Computed properties of Zr2GeSn (P3m1)

This crystal was modelled from Si2GeSn (P3m1; itself made from Ge by substitution) by replacing Si by Zr.

How was it computed?
We optimised the atoms and lattice with plane-wave PBE in VASP, keeping the symmetry. We then ran r2SCAN (GPAW) on the result. For comparison we relaxed it with the machine-learned potential PET-MAD-S 1.6.

Computing times, on virtual CPUs of a shared server
Method | k-points | One run
PBE (VASP) | 9×9×2 | not given
r2SCAN (GPAW) | 9×9×2 | 2.5 min on 4 CPUs
PET-MAD-S 1.6 | n/a | under 1 s on 1 CPU
One run is the wall time to compute the 8-atom cell from scratch, at fixed geometry with those k-points, plus any analysis of its bands, orbitals and charges, which differs between methods.

An atom moved by 1.9 Å as the cell relaxed, so its bonds may not be those that it was built with. The cell's proportions changed by 55% as it relaxed. A machine-learned potential finds that this structure, once disturbed, distorts and gains at least 200 meV per atom. The density of states is a broadened average over interpolated bands, and can be 20% or more from the value at the Fermi level itself.

Where are the atoms?
The crystal is trigonal (P3m1). Its primitive cell in POSCAR format:
Zr2GeSn
1.0
0 3.0202 1.7437
0 -3.0202 1.7437
18.2925 0 0
Zr Ge Sn
4 2 2
Direct
0 0 0.6473
0 0 0.9132
0.3333 0.6667 0.4557
0.6667 0.3333 0.782
0 0 0.3473
0.6667 0.3333 0.5502
0 0 0.0736
0.3333 0.6667 0.2307

What is known of its stability?
At 0 K, PET-MAD-S 1.6 finds it unstable, with imaginary vibration at the zone centre (down to 61i cm⁻¹).

What does the calculation predict?
Property | PBE | PET-MAD-S 1.6 | r2SCAN
Formation energy (eV/atom) | −0.028 | 0.015 | n/a
Volume per atom (Å³) | 24.08 | 23.96 | n/a
Density of states at E_F (states/eV per atom) | 0.75 | n/a | 0.66

It has no band gap in PBE, and the states at the Fermi level are mainly Zr d.